Relaxed structures from a DFT study of Sb on Se's site in As2Se3 (C2/m)

They can include metastable forms and reference structures, such as a clean host or a free molecule. Learned potentials proposed many of the starting structures, and made any amorphous part.

A periodic cell (As20SbSe29, charge -1), relaxed in r2SCAN+rVV10:
50
Lattice="-0.8078 0 9.4708 6.8407 -9.333 0.0162 6.8407 9.333 0.0162" pbc="T T T"
Se 5.057 -5.572 0.347
Se 4.997 -1.853 0.295
Se 11.903 0.001 0.348
Se 5.003 1.855 0.291
Se 5.061 5.575 0.345
As 2.591 -1.848 1.229
As 2.591 1.85 1.229
As 9.576 0.002 1.328
As 9.579 -3.746 1.353
As 9.574 3.75 1.354
Se 7.102 -7.453 2.696
Se 7.102 -3.688 2.733
Se 7.113 -0.001 2.705
Se 7.097 3.689 2.73
Se 7.095 7.458 2.701
Se 10.317 -1.838 3.245
Se 3.455 -0.001 3.213
Se 10.311 1.842 3.24
Se 3.413 -3.812 3.299
Se 3.419 3.809 3.301
As 1.222 -0.001 4.033
As 8.051 -5.548 4.117
As 8.074 -1.848 4.098
As 8.069 1.848 4.095
As 8.047 5.548 4.117
As 4.827 -1.85 5.335
As 4.828 1.85 5.336
As 4.792 -5.571 5.405
As 11.668 0.002 5.439
As 4.785 5.572 5.398
Se 9.419 -3.708 6.331
Se 2.606 -1.853 6.281
Se 2.608 1.854 6.283
Se 9.422 3.709 6.332
Se 9.455 0.001 6.357
Se 5.851 -0.002 6.632
Se 5.813 7.432 6.746
Se 5.815 -7.43 6.753
Se 5.783 -3.713 6.767
Se 5.783 3.714 6.763
As 3.285 0.001 8.094
As 3.401 -3.683 8.212
As 10.218 -1.886 8.201
As 10.216 1.887 8.2
As 3.407 3.682 8.209
Sb 0.736 0.001 9.028
Se 7.859 -5.584 9.216
Se 7.889 -1.878 9.202
Se 7.887 1.873 9.201
Se 7.855 5.587 9.212

A periodic cell (As20SbSe29, charge +1), relaxed in r2SCAN+rVV10:
50
Lattice="-0.8078 0 9.4708 6.8407 -9.333 0.0162 6.8407 9.333 0.0162" pbc="T T T"
Se 12.253 0.001 0.233
Se 5.129 -5.448 0.3
Se 5.361 -1.863 0.312
Se 5.356 1.862 0.306
Se 5.128 5.447 0.296
As 9.548 -3.718 1.245
As 2.011 -1.897 1.216
As 2.012 1.901 1.213
As 9.418 0.002 1.334
As 9.542 3.723 1.258
Se 7.312 -0.002 2.593
Se 7.133 -7.336 2.845
Se 7.175 -3.661 2.826
Se 7.17 3.658 2.819
Se 7.135 7.342 2.852
Se 10.384 -1.865 3.292
Se 10.377 1.863 3.295
Se 3.509 -3.749 3.363
Se 3.535 0.002 3.391
Se 3.512 3.749 3.37
As 8.183 -1.911 4.188
As 8.172 1.906 4.181
As 8.123 -5.531 4.264
As 8.127 5.529 4.265
As 1.601 -0.005 4.736
As 4.532 -5.464 5.124
As 4.584 -1.835 5.131
As 4.567 1.842 5.11
As 4.537 5.464 5.126
As 11.767 0.003 5.36
Se 2.403 -1.885 6.166
Se 2.4 1.875 6.168
Se 9.306 -3.672 6.296
Se 9.305 3.674 6.299
Se 9.56 0.001 6.426
Se 5.794 -7.402 6.652
Se 5.572 -3.693 6.659
Se 5.532 -0.002 6.733
Se 5.571 3.693 6.656
Se 5.796 7.408 6.651
As 10.427 -1.888 8.028
As 10.427 1.894 8.034
As 3.622 -3.621 8.325
As 3.62 3.619 8.315
As 3.777 -0.002 8.451
Sb 0.224 0.001 8.973
Se 7.688 -5.515 9.24
Se 7.969 -1.869 9.194
Se 7.968 1.868 9.196
Se 7.685 5.515 9.248

A periodic cell (As20SbSe29, charge +1), relaxed in r2SCAN+rVV10:
50
Lattice="-0.8078 0 9.4708 6.8407 -9.333 0.0162 6.8407 9.333 0.0162" pbc="T T T"
Se 12.262 0.001 0.242
Se 5.124 -5.447 0.32
Se 5.354 -1.853 0.307
Se 5.357 1.852 0.301
Se 5.124 5.447 0.317
As 9.556 -3.732 1.223
As 2.031 -1.902 1.22
As 2.031 1.904 1.217
As 9.553 3.735 1.232
As 9.405 0.001 1.337
Se 7.3 -0.001 2.588
Se 7.12 -7.334 2.834
Se 7.151 -3.666 2.841
Se 7.148 3.664 2.835
Se 7.12 7.335 2.836
Se 10.381 -1.862 3.287
Se 10.376 1.862 3.29
Se 3.486 -3.748 3.365
Se 3.498 0.002 3.366
Se 3.49 3.748 3.37
As 8.183 -1.915 4.184
As 8.173 1.91 4.178
As 8.098 -5.521 4.263
As 8.1 5.518 4.263
As 1.566 -0.004 4.697
As 4.534 -5.483 5.124
As 4.561 1.864 5.135
As 4.54 5.486 5.127
As 4.576 -1.857 5.159
As 11.784 0.003 5.36
Se 2.412 -1.883 6.202
Se 2.41 1.877 6.201
Se 9.31 -3.664 6.297
Se 9.31 3.666 6.301
Se 9.587 0.001 6.436
Se 5.813 -7.399 6.65
Se 5.59 -3.706 6.676
Se 5.553 0 6.728
Se 5.588 3.707 6.673
Se 5.813 7.402 6.65
As 10.437 -1.883 8.037
As 10.437 1.889 8.041
As 3.629 -3.615 8.312
As 3.632 3.613 8.306
As 3.779 -0.002 8.415
Sb 0.241 0 8.975
Se 7.679 -5.519 9.232
Se 7.978 -1.869 9.182
Se 7.978 1.868 9.182
Se 7.681 5.519 9.236

A periodic cell (As20SbSe29, atomic moments summing to 0.6 μB), relaxed in r2SCAN+rVV10:
50
Lattice="-0.8078 0 9.4708 6.8407 -9.333 0.0162 6.8407 9.333 0.0162" pbc="T T T"
Se 5.046 -5.603 0.334
Se 5.008 -1.876 0.304
Se 11.868 0.002 0.324
Se 5.015 1.88 0.3
Se 5.052 5.607 0.332
As 2.655 -1.905 1.242
As 2.65 1.901 1.24
As 9.565 -3.727 1.337
As 9.551 0.001 1.336
As 9.556 3.725 1.332
Se 7.111 -7.463 2.725
Se 7.087 -3.715 2.734
Se 7.102 -0.001 2.698
Se 7.078 3.718 2.737
Se 7.105 7.461 2.734
Se 10.297 -1.842 3.22
Se 10.292 1.85 3.216
Se 3.416 -3.76 3.262
Se 3.483 -0.004 3.251
Se 3.423 3.768 3.276
As 8.036 -5.56 4.125
As 8.061 -1.854 4.089
As 1.247 -0.001 4.076
As 8.055 1.852 4.088
As 8.029 5.561 4.128
As 4.831 -1.834 5.336
As 4.83 1.837 5.335
As 4.816 -5.551 5.415
As 11.662 0.001 5.419
As 4.803 5.554 5.404
Se 9.418 -3.734 6.302
Se 2.617 -1.844 6.301
Se 9.437 0.005 6.327
Se 2.616 1.846 6.304
Se 9.426 3.737 6.298
Se 5.86 0 6.634
Se 5.804 7.456 6.745
Se 5.813 -7.458 6.753
Se 5.789 -3.713 6.784
Se 5.785 3.718 6.776
As 3.294 0.004 8.103
As 3.411 -3.702 8.188
As 10.193 -1.88 8.183
As 10.194 1.878 8.185
As 3.415 3.7 8.189
Sb 0.76 0 9.11
Se 7.866 -5.596 9.223
Se 7.87 -1.886 9.202
Se 7.867 1.879 9.197
Se 7.864 5.598 9.219

A periodic cell (As20SbSe29, charge +2, atomic moments summing to 0.7 μB), relaxed in r2SCAN+rVV10:
50
Lattice="-0.8078 0 9.4708 6.8407 -9.333 0.0162 6.8407 9.333 0.0162" pbc="T T T"
Se 12.389 -0.001 0.247
Se 5.078 -5.491 0.28
Se 5.07 -1.854 0.272
Se 5.07 1.855 0.269
Se 5.079 5.494 0.28
As 9.588 -3.696 1.326
As 2.321 -1.851 1.348
As 9.42 0.002 1.28
As 9.584 3.7 1.326
As 2.318 1.85 1.352
Se 7.302 0 2.477
Se 7.169 -7.393 2.833
Se 7.178 -3.709 2.79
Se 7.176 3.708 2.787
Se 7.169 7.394 2.832
Se 10.35 -1.857 3.24
Se 3.408 -0.001 3.158
Se 10.348 1.86 3.24
Se 3.504 -3.756 3.318
Se 3.507 3.755 3.321
As 8.128 -1.889 4.098
As 8.124 1.889 4.096
As 8.184 -5.524 4.292
As 1.318 -0.004 4.253
As 8.184 5.523 4.291
As 4.687 -5.548 5.275
As 4.641 -1.934 5.287
As 4.64 1.939 5.285
As 4.685 5.549 5.273
As 11.678 0.001 5.38
Se 2.452 -1.894 6.212
Se 2.453 1.893 6.215
Se 9.367 -3.633 6.313
Se 9.369 3.634 6.316
Se 9.515 0.001 6.422
Se 5.791 -7.394 6.674
Se 5.654 -3.721 6.692
Se 5.654 3.725 6.691
Se 5.791 7.397 6.673
Se 5.588 -0.001 6.829
As 10.385 -1.909 8.11
As 10.386 1.908 8.112
As 3.335 -3.651 8.242
As 3.332 3.648 8.243
As 3.652 0 8.268
Sb 0.383 0 9.077
Se 7.937 -1.875 9.197
Se 7.936 1.873 9.195
Se 7.781 -5.561 9.282
Se 7.782 5.56 9.28

A periodic cell (As20SbSe29, charge -1), relaxed in r2SCAN+rVV10:
50
Lattice="-0.8078 0 9.4708 6.8407 -9.333 0.0162 6.8407 9.333 0.0162" pbc="T T T"
Se 4.983 -5.628 0.296
Se 5.032 -1.887 0.328
Se 11.824 0 0.322
Se 5.031 1.881 0.331
Se 4.987 5.628 0.3
As 9.489 -3.738 1.263
As 9.501 0.003 1.334
As 9.483 3.745 1.253
As 2.809 -1.842 1.436
As 2.799 1.842 1.424
Se 7.047 -3.757 2.729
Se 7.054 -0.003 2.747
Se 7.042 3.755 2.73
Se 7.073 -7.494 2.756
Se 7.071 7.489 2.76
Se 3.434 -3.766 3.181
Se 10.28 -1.868 3.184
Se 10.277 1.865 3.18
Se 3.434 3.759 3.185
Sb 3.638 0.003 3.291
As 8.025 -5.609 4.077
As 8.068 -1.893 4.09
As 8.066 1.89 4.086
As 8.025 5.605 4.078
As 1.102 -0.001 4.196
As 4.881 -5.599 5.44
As 4.808 -1.813 5.368
As 11.739 -0.001 5.44
As 4.818 1.837 5.385
As 4.866 5.598 5.433
Se 9.466 -0.003 6.247
Se 9.445 3.714 6.249
Se 9.437 -3.721 6.255
Se 2.592 -1.861 6.281
Se 2.595 1.862 6.287
Se 5.832 0.002 6.713
Se 5.814 -7.491 6.827
Se 5.811 -3.791 6.768
Se 5.812 3.79 6.769
Se 5.811 7.482 6.819
As 3.306 -3.753 8.166
As 10.151 -1.856 8.173
As 3.311 0.001 8.212
As 10.152 1.853 8.169
As 3.305 3.75 8.175
Se 7.869 -5.55 9.142
Se 7.824 -1.848 9.142
Se 7.824 1.837 9.14
Se 7.865 5.543 9.132
Se 1.059 -0.002 9.21

A periodic cell (As20SbSe29, charge +1), relaxed in r2SCAN+rVV10:
50
Lattice="-0.8078 0 9.4708 6.8407 -9.333 0.0162 6.8407 9.333 0.0162" pbc="T T T"
Se 5.035 -5.612 0.247
Se 5.08 -1.913 0.331
Se 11.855 0.001 0.27
Se 5.043 5.672 0.312
Se 4.921 1.886 0.38
As 2.539 1.785 0.985
As 9.562 -3.745 1.235
As 2.777 -1.841 1.223
As 9.526 -0.027 1.436
As 9.54 3.738 1.376
Se 6.775 -7.492 2.649
Se 7.025 7.527 2.693
Se 7.064 -3.814 2.762
Se 7.136 -0.033 2.809
Se 7.134 3.773 2.751
Se 3.446 -3.598 3.217
Se 10.326 -1.956 3.192
Sb 3.44 0.476 3.349
Se 10.306 1.872 3.265
Se 3.299 3.27 3.276
As 7.8 -5.753 4.044
As 0.839 0.084 4.096
As 8.059 1.87 4.148
As 8.047 5.696 4.088
As 8.145 -1.967 4.165
As 4.729 -5.597 5.392
As 4.939 -1.832 5.406
As 11.607 -0.001 5.432
As 5.063 1.841 5.533
As 4.962 5.579 5.465
Se 9.521 -3.808 6.196
Se 2.692 -1.763 6.22
Se 9.36 -0.027 6.305
Se 9.351 3.788 6.311
Se 2.767 1.869 6.357
Se 5.683 -7.466 6.78
Se 5.772 -3.772 6.761
Se 5.765 7.502 6.834
Se 5.954 -0.044 6.855
Se 5.932 3.819 6.919
As 3.426 -0.007 8.074
As 3.406 3.741 8.126
As 3.4 -3.749 8.158
As 10.21 -1.855 8.174
As 10.131 1.871 8.215
Se 7.883 -5.497 8.948
Se 1.061 -0.097 8.91
Se 7.843 -1.929 9.298
Se 7.804 1.892 9.332
Se 7.884 5.653 9.278

A periodic cell (As20SbSe29, atomic moments summing to 0.6 μB), relaxed in r2SCAN+rVV10:
50
Lattice="-0.8078 0 9.4708 6.8407 -9.333 0.0162 6.8407 9.333 0.0162" pbc="T T T"
Se 5.001 -5.634 0.298
Se 5.053 -1.892 0.317
Se 11.813 0.002 0.324
Se 5.055 1.897 0.32
Se 4.992 5.639 0.303
As 9.51 -3.731 1.311
As 2.763 -1.867 1.291
As 9.495 0 1.349
As 2.771 1.884 1.305
As 9.52 3.73 1.318
Se 7.062 -7.503 2.716
Se 7.044 -3.769 2.728
Se 7.058 3.768 2.73
Se 7.065 7.504 2.715
Se 7.047 0.002 2.763
Se 3.431 -3.717 3.204
Se 10.261 -1.878 3.189
Se 10.27 1.867 3.192
Se 3.424 3.721 3.192
Sb 3.635 0.003 3.317
As 8.01 -5.628 4.062
As 8.041 -1.892 4.097
As 8.052 1.893 4.102
As 8.019 5.63 4.065
As 1.054 0.001 4.16
As 4.839 -5.611 5.439
As 4.812 -1.798 5.373
As 11.707 -0.003 5.45
As 4.817 1.788 5.372
As 4.859 5.61 5.45
Se 9.426 -3.737 6.287
Se 2.607 -1.85 6.305
Se 9.425 -0.003 6.262
Se 2.611 1.855 6.301
Se 9.413 3.734 6.29
Se 5.853 -0.003 6.721
Se 5.777 -7.494 6.823
Se 5.795 -3.823 6.783
Se 5.802 3.821 6.794
Se 5.783 7.496 6.832
As 3.372 -3.752 8.148
As 3.374 3.752 8.145
As 10.143 -1.86 8.183
As 3.377 0 8.167
As 10.146 1.86 8.185
Se 7.88 -5.598 9.17
Se 7.816 -1.875 9.189
Se 1.082 -0.002 9.162
Se 7.818 1.879 9.198
Se 7.882 5.593 9.182

A periodic cell (As20SbSe29, charge -1), relaxed in r2SCAN+rVV10:
50
Lattice="-0.8078 0 9.4708 6.8407 -9.333 0.0162 6.8407 9.333 0.0162" pbc="T T T"
Se 4.988 -5.571 0.314
Se 4.987 -1.836 0.318
Se 11.81 0 0.338
Se 4.986 1.835 0.316
Se 4.988 5.571 0.316
As 2.592 -1.751 1.239
As 2.591 1.751 1.237
As 9.489 0 1.313
As 9.519 -3.837 1.382
As 9.516 3.834 1.383
Se 7.071 -3.775 2.726
Se 7.021 -0.002 2.697
Se 7.071 3.772 2.722
Se 7.014 -7.482 2.794
Se 7.015 7.48 2.794
Se 3.435 -3.707 3.145
Se 3.388 0 3.131
Se 3.434 3.702 3.142
Se 10.24 -1.884 3.206
Se 10.238 1.878 3.207
As 7.981 -1.887 4.04
As 7.977 1.882 4.039
As 8.096 -5.664 4.12
As 1.167 -0.001 4.094
As 8.097 5.661 4.12
As 4.853 -5.643 5.4
As 11.63 -0.001 5.384
As 4.856 5.641 5.402
As 5.039 -1.953 5.492
As 5.044 1.949 5.495
Se 2.724 -1.883 6.17
Se 2.728 1.883 6.169
Se 9.448 -3.732 6.285
Se 9.388 -0.001 6.288
Se 9.445 3.73 6.286
Se 5.786 -7.506 6.748
Se 5.788 7.505 6.748
Se 5.852 -3.845 6.82
Se 5.854 3.842 6.824
Sb 6.104 -0.004 7.091
As 3.29 -3.733 8.129
As 3.291 3.726 8.128
As 10.125 -1.878 8.21
As 3.6 -0.003 8.178
As 10.128 1.874 8.211
Se 7.83 -5.613 9.123
Se 7.829 5.606 9.126
Se 7.815 -1.9 9.204
Se 0.904 -0.003 9.164
Se 7.816 1.895 9.207

A periodic cell (As20SbSe29, charge +1), relaxed in r2SCAN+rVV10:
50
Lattice="-0.8078 0 9.4708 6.8407 -9.333 0.0162 6.8407 9.333 0.0162" pbc="T T T"
Se 4.936 -5.642 0.335
Se 4.934 5.642 0.336
Se 5.043 -1.898 0.365
Se 11.565 0 0.417
Se 5.043 1.899 0.366
As 9.439 -3.764 1.334
As 2.721 -1.858 1.302
As 9.3 -0.002 1.261
As 2.719 1.858 1.301
As 9.44 3.763 1.333
Se 7.032 -7.496 2.623
Se 7.031 7.496 2.622
Se 7.034 -3.758 2.79
Se 7.035 3.758 2.785
Se 3.384 -3.756 3.082
Se 10.26 -1.864 3.104
Se 10.261 1.861 3.104
Se 3.385 3.754 3.081
Se 3.39 -0.001 3.223
Se 6.809 0 3.475
As 7.977 -5.667 4.008
As 1.129 -0.001 3.999
As 7.976 5.666 4.006
As 8.22 -2.05 4.29
As 8.217 2.049 4.283
As 4.822 -2.119 5.385
As 4.827 2.116 5.387
As 4.937 -5.662 5.492
As 11.806 -0.001 5.452
As 4.939 5.658 5.494
Se 9.505 0 6.143
Sb 6.313 -0.003 6.183
Se 9.483 -3.783 6.262
Se 2.66 -1.849 6.331
Se 2.663 1.848 6.33
Se 9.482 3.781 6.265
Se 5.845 -7.501 6.858
Se 5.86 -3.831 6.855
Se 5.862 3.829 6.858
Se 5.846 7.498 6.857
As 3.458 -0.003 8.119
As 3.345 -3.708 8.229
As 10.064 -1.906 8.187
As 10.063 1.902 8.187
As 3.345 3.703 8.23
Se 1.21 -0.002 9.005
Se 7.848 -5.649 9.146
Se 7.745 -1.894 9.085
Se 7.745 1.891 9.086
Se 7.849 5.646 9.146

A periodic cell (As20SbSe29, atomic moments summing to 0.6 μB), relaxed in r2SCAN+rVV10:
50
Lattice="-0.8078 0 9.4708 6.8407 -9.333 0.0162 6.8407 9.333 0.0162" pbc="T T T"
Se 4.991 -5.612 0.304
Se 5.011 -1.869 0.348
Se 11.812 0 0.294
Se 5.012 1.863 0.348
Se 4.991 5.611 0.306
As 9.51 -3.791 1.35
As 2.654 -1.823 1.279
As 9.49 -0.002 1.331
As 2.655 1.818 1.277
As 9.507 3.786 1.352
Se 7.042 -7.503 2.72
Se 7.063 -3.76 2.701
Se 7.055 -0.005 2.72
Se 7.064 3.755 2.701
Se 7.043 7.501 2.722
Se 3.411 -3.695 3.129
Se 3.411 3.693 3.127
Se 10.254 -1.885 3.201
Se 3.412 0 3.159
Se 10.253 1.876 3.202
As 8.037 -5.643 4.06
As 8.014 -1.886 4.067
As 1.192 -0.001 4.08
As 8.011 1.877 4.066
As 8.038 5.639 4.063
As 4.857 -5.63 5.428
As 11.627 -0.003 5.393
As 4.863 5.624 5.43
As 5.025 -1.945 5.541
As 5.029 1.938 5.544
Se 9.444 -3.762 6.268
Se 2.748 -1.836 6.272
Se 9.363 -0.003 6.258
Se 2.751 1.834 6.274
Se 9.438 3.758 6.267
Se 5.771 -7.51 6.761
Se 5.774 7.505 6.761
Se 5.856 -3.841 6.856
Se 5.86 3.834 6.86
Sb 6.125 -0.007 7.053
As 3.32 -3.754 8.164
As 10.123 -1.866 8.191
As 3.514 -0.004 8.201
As 10.123 1.862 8.193
As 3.322 3.748 8.163
Se 1.039 -0.003 9.087
Se 7.835 -5.602 9.152
Se 7.809 -1.881 9.193
Se 7.808 1.875 9.197
Se 7.833 5.596 9.154

A periodic cell (As20SbSe29, charge +3), relaxed in r2SCAN+rVV10:
50
Lattice="-0.8078 0 9.4708 6.8407 -9.333 0.0162 6.8407 9.333 0.0162" pbc="T T T"
Se 5.002 -5.689 0.321
Se 11.836 0.022 0.313
Se 4.999 5.732 0.327
Se 5.127 -2.063 0.735
Se 5.125 2.106 0.731
As 9.462 -3.6 1.307
As 9.463 3.65 1.308
As 2.737 -2.032 1.425
As 9.496 0.022 1.369
As 2.737 2.068 1.421
Se 7.023 -3.752 2.714
Se 7.019 3.79 2.717
Se 6.99 -7.474 2.797
Se 7.069 0.022 2.762
Se 6.986 7.519 2.793
Se 3.334 -3.642 3.16
Se 10.246 -1.906 3.196
Se 10.251 1.944 3.194
Se 3.328 3.686 3.155
Se 3.463 0.017 3.403
As 7.861 -5.59 4.104
As 8.028 -1.859 4.092
As 8.034 1.9 4.093
As 7.861 5.633 4.096
As 1.177 0.02 4.177
As 4.828 -1.83 5.245
As 4.836 1.887 5.254
As 4.963 -5.55 5.524
As 11.769 0.02 5.487
As 4.96 5.596 5.525
Se 9.485 0.019 6.205
Se 2.601 -1.912 6.272
Se 5.954 0.024 6.348
Se 2.603 1.956 6.272
Se 9.515 3.86 6.349
Se 9.51 -3.816 6.352
Se 5.874 -3.668 6.786
Se 5.876 3.713 6.791
Se 5.813 -7.481 6.931
Se 5.809 7.52 6.935
Sb 2.259 0.022 7.982
As 3.422 -3.848 8.215
As 10.175 -1.804 8.19
As 10.184 1.842 8.189
As 3.416 3.892 8.22
As 4.771 0.02 8.953
Se 7.918 -5.609 9.189
Se 7.801 -1.812 9.206
Se 7.807 1.855 9.209
Se 7.918 5.652 9.188

A periodic cell (As20SbSe29, charge +1), relaxed in r2SCAN+rVV10:
50
Lattice="-0.8078 0 9.4708 6.8407 -9.333 0.0162 6.8407 9.333 0.0162" pbc="T T T"
Se 4.937 -1.868 0.246
Se 4.907 1.802 0.198
Se 5.081 5.539 0.33
Se 5.013 -5.558 0.395
Se 11.859 0.066 0.431
As 2.668 2.039 1.038
As 9.639 -3.601 1.264
As 2.561 -1.99 1.314
As 9.518 0.047 1.367
As 9.527 3.701 1.404
Se 7.039 -0.033 2.673
Se 7.066 -3.744 2.781
Se 7.04 3.672 2.762
Se 7.123 7.46 2.779
Se 7.103 -7.367 2.859
Se 10.27 -1.84 3.166
Se 3.512 -0.018 3.233
Se 3.387 -3.805 3.283
Se 10.239 1.794 3.251
Se 3.546 3.725 3.312
As 8.013 -1.878 4.064
As 1.317 0.043 4.126
As 7.979 1.819 4.097
As 8.047 -5.57 4.209
As 8.006 5.553 4.168
As 4.606 5.222 5.084
As 4.848 -1.866 5.328
As 4.745 1.647 5.277
As 4.772 -5.52 5.396
As 11.967 0.145 5.639
Se 2.588 -1.897 6.243
Se 2.526 1.829 6.239
Se 9.445 -3.704 6.302
Se 9.379 3.685 6.316
Se 9.644 -0.014 6.381
Se 5.712 3.613 6.596
Se 5.811 -0.079 6.689
Se 5.888 -7.224 6.841
Se 5.729 -3.715 6.797
Se 6.269 7.916 7.102
As 3.394 3.754 8.037
As 3.142 -0.149 8.071
As 3.359 -3.752 8.233
As 10.377 -1.742 8.227
As 10.15 1.939 8.203
Se 7.864 -5.518 9.083
Se 8.007 -1.859 9.096
Sb 0.569 -0.115 9.171
Se 7.854 1.897 9.179
Se 7.8 5.528 9.271

A periodic cell (As20SbSe29, atomic moments summing to 0.6 μB), relaxed in r2SCAN+rVV10:
50
Lattice="-0.8078 0 9.4708 6.8407 -9.333 0.0162 6.8407 9.333 0.0162" pbc="T T T"
Se 5.063 -5.597 0.343
Se 5.002 -1.884 0.302
Se 11.874 -0.03 0.335
Se 5.013 1.855 0.28
Se 5.052 5.558 0.334
As 2.63 -1.947 1.282
As 9.557 -0.027 1.337
As 2.584 1.86 1.28
As 9.574 3.675 1.326
As 9.564 -3.741 1.361
Se 7.145 -7.488 2.739
Se 7.091 -0.015 2.695
Se 7.101 -3.718 2.753
Se 7.095 3.684 2.76
Se 7.145 7.393 2.761
Se 10.313 -1.841 3.227
Se 3.497 -0.042 3.247
Se 10.309 1.817 3.219
Se 3.455 -3.802 3.267
Se 3.442 3.768 3.306
As 8.072 -1.861 4.09
As 1.287 -0.033 4.11
As 8.061 1.818 4.088
As 8.071 -5.546 4.166
As 8.072 5.509 4.171
As 4.804 -1.837 5.349
As 4.801 1.799 5.344
As 4.797 -5.574 5.412
As 11.676 -0.031 5.425
As 4.746 5.534 5.381
Se 9.37 -3.729 6.302
Se 2.578 -1.876 6.297
Se 2.569 1.822 6.295
Se 9.422 3.694 6.304
Se 9.45 -0.009 6.365
Se 5.871 -0.016 6.636
Se 5.837 -7.491 6.747
Se 5.798 7.408 6.738
Se 5.762 -3.723 6.793
Se 5.738 3.693 6.767
As 3.266 0 8.116
As 3.418 -3.702 8.219
As 10.199 -1.912 8.184
As 10.215 1.845 8.181
As 3.401 3.663 8.228
Sb 0.733 -0.032 9.1
Se 7.878 -1.915 9.2
Se 7.886 1.853 9.175
Se 7.851 5.563 9.244
Se 7.832 -5.613 9.268

A periodic cell (As40SbSe59, atomic moments summing to 0.6 μB), relaxed in r2SCAN+rVV10:
100
Lattice="-13.6814 0 -0.0324 -6.0329 9.333 -9.487 -6.0329 -9.333 -9.487" pbc="T T T"
Se -13.87 0.002 -18.691
As -16.214 0.004 -17.704
Se -11.84 -1.86 -16.264
Se -18.671 0.003 -16.308
Se -11.841 1.861 -16.266
Se -15.447 -1.865 -15.831
Se -22.281 -0.003 -15.846
Se -15.439 1.846 -15.83
As -10.847 -3.733 -14.898
As -17.686 -1.849 -14.915
As -10.836 0.002 -14.891
As -17.68 1.857 -14.918
As -10.854 3.738 -14.897
As -20.902 -1.867 -13.668
As -20.894 1.854 -13.674
As -14.132 3.766 -13.652
As -14.124 -3.769 -13.633
As -14.084 -0.001 -13.615
Se -9.493 -5.6 -12.686
Se -16.335 -3.719 -12.67
Se -9.462 -1.846 -12.68
Se -16.314 -0.004 -12.688
Se -9.453 1.852 -12.692
Se -16.341 3.722 -12.669
Se -9.495 5.603 -12.69
Se -19.861 -0.007 -12.378
Se -13.106 -5.604 -12.262
Se -19.942 -3.732 -12.255
Se -13.079 -1.876 -12.271
Se -13.089 1.887 -12.283
Se -19.943 3.726 -12.256
Se -13.108 5.6 -12.272
As -8.767 -0.006 -10.887
As -8.714 -7.463 -10.813
As -15.551 -5.608 -10.816
As -8.684 -3.72 -10.798
As -15.553 -1.874 -10.81
As -15.557 1.868 -10.821
As -8.682 3.717 -10.809
As -15.552 5.599 -10.824
As -8.715 7.462 -10.82
Se -17.898 -5.61 -9.852
Se -17.898 -1.874 -9.867
Sb -11.312 0.005 -9.946
Se -17.899 1.868 -9.869
Se -17.897 5.602 -9.854
Se -11.053 -7.455 -9.824
Se -11.063 -3.74 -9.816
Se -11.064 3.739 -9.825
Se -11.058 7.453 -9.831
Se -14.687 -7.465 -9.195
Se -7.832 -5.599 -9.185
Se -14.691 -3.738 -9.175
Se -7.866 -1.869 -9.205
Se -14.716 -0.003 -9.163
Se -7.866 1.876 -9.205
Se -14.689 3.737 -9.184
Se -7.838 5.603 -9.188
Se -14.686 7.469 -9.198
As -10.238 -1.873 -8.285
As -10.229 1.895 -8.285
As -17.031 -7.463 -8.226
As -10.169 -5.594 -8.185
As -17.035 -3.735 -8.223
As -17.059 0 -8.221
As -17.032 3.736 -8.227
As -10.179 5.612 -8.2
As -17.028 7.466 -8.228
Se -12.639 -5.606 -6.788
Se -5.825 -3.73 -6.773
Se -12.634 -1.885 -6.786
Se -5.835 0.005 -6.761
Se -12.633 1.893 -6.787
Se -5.821 3.736 -6.775
Se -12.646 5.612 -6.791
Se -16.271 -5.594 -6.367
Se -16.277 -1.861 -6.367
Se -16.273 1.856 -6.367
Se -16.264 5.587 -6.37
Se -9.415 -3.76 -6.281
Se -9.415 0.009 -6.33
Se -9.433 3.744 -6.291
As -11.645 -3.748 -5.393
As -4.825 -1.865 -5.398
As -11.629 0.004 -5.425
As -4.821 1.874 -5.399
As -11.659 3.757 -5.39
As -14.915 -3.74 -4.148
As -8.092 -1.86 -4.149
As -14.913 -0.004 -4.145
As -8.087 1.851 -4.145
As -14.912 3.728 -4.144
Se -10.311 -1.866 -3.191
Se -3.462 0.001 -3.183
Se -10.308 1.87 -3.191
Se -13.911 -1.87 -2.779
Se -7.074 -0.003 -2.777
Se -13.907 1.863 -2.779
As -9.523 -0.002 -1.337
Se -11.865 -0.005 -0.364
